Trigonal Hf2Zr2S3Se5 from first principles

The starting structure is that of HfSe2 (P-3m1), with 1/2 of the Hf replaced by Zr and 3/8 of the Se replaced by S in one ordered arrangement.

How was it computed?
VASP relaxed the cell in PBE+D3(BJ), with PBE PAW potentials (S, Se, Zr_sv, Hf_pv), a 450 eV cutoff, Gaussian smearing of 0.02 eV. A copy was also relaxed with the machine-learned potential MACE-MPA-0+D3(BJ).

Computing times, on virtual CPUs of a shared server
Method | k-points | One run
PBE+D3(BJ) (VASP) | 9×9×1 | 2.9 min on 2 CPUs
MACE-MPA-0+D3(BJ) | n/a | under 1 s on 1 CPU
One run is the wall time to compute the 12-atom cell from scratch, at fixed geometry with those k-points, plus any analysis of its bands, orbitals and charges, which differs between methods.

The formation energy's elemental references include the S8 molecule.

Where are the atoms?
The crystal is trigonal (P3m1). Its primitive cell in POSCAR format:
Hf2Zr2S3Se5
1.0
3.6843 0 0
-1.8421 3.1907 0
0 0 23.7797
S Se Zr Hf
3 5 2 2
Direct
0.6667 0.3333 0.1857
0.3333 0.6667 0.5621
0.6667 0.3333 0.939
0.3333 0.6667 0.0655
0.6667 0.3333 0.4355
0.3333 0.6667 0.3143
0.6667 0.3333 0.6824
0.3333 0.6667 0.8187
0 0 0.245
0 0 0.7506
0 0 0.9974
0 0 0.5037

Hf has 3 S at 2.54 and 3 Se at 2.67 Å.

What does the calculation predict?
Property | PBE+D3(BJ) | MACE-MPA-0+D3(BJ)
Formation energy (eV/atom) | −1.467 | −1.483
Bulk modulus (GPa) | n/a | 36

What is known of its stability?
At 0 K, MACE-MPA-0+D3(BJ) finds no imaginary vibration in a supercell of 48 atoms.